Relaxed structures: IrPt2NiSi4

In IrPt2NiSi4, every Ni atom was replaced by Ti or Pd. Each began in the structure of IrPt2NiSi4, and the atoms and the lattice relaxed within its symmetry.

IrPt2PdSi4 (Pm), relaxed in PBE (VASP):
{"group": "Pm", "cell": {"a": 5.542, "b": 3.585, "c": 6.056, "beta": 90.44}, "sites": [["Ir", "1a", 0.5, 0, 0.3047], ["Pd", "1b", 0.0024, 0.5, 0.8053], ["Pt", "1a", 0.0002, 0, 0.1931], ["Pt", "1b", 0.501, 0.5, 0.6961], ["Si", "1a", 0.186, 0, 0.5777], ["Si", "1a", 0.6706, 0, 0.9247], ["Si", "1b", 0.3294, 0.5, 0.0846], ["Si", "1b", 0.8104, 0.5, 0.4136]]}

IrPt2TiSi4 (Pm), held on the lattice of IrPt2NiSi4, relaxed in PBE (VASP):
{"group": "Pm", "cell": {"a": 5.441, "b": 3.532, "c": 5.996, "beta": 90.08}, "sites": [["Ir", "1a", 0.5134, 0, 0.3108], ["Pt", "1a", 0.0105, 0, 0.1698], ["Pt", "1b", 0.493, 0.5, 0.7056], ["Si", "1a", 0.1717, 0, 0.5626], ["Si", "1a", 0.6552, 0, 0.9289], ["Si", "1b", 0.3362, 0.5, 0.0942], ["Si", "1b", 0.8317, 0.5, 0.4189], ["Ti", "1b", 0.9882, 0.5, 0.8091]]}
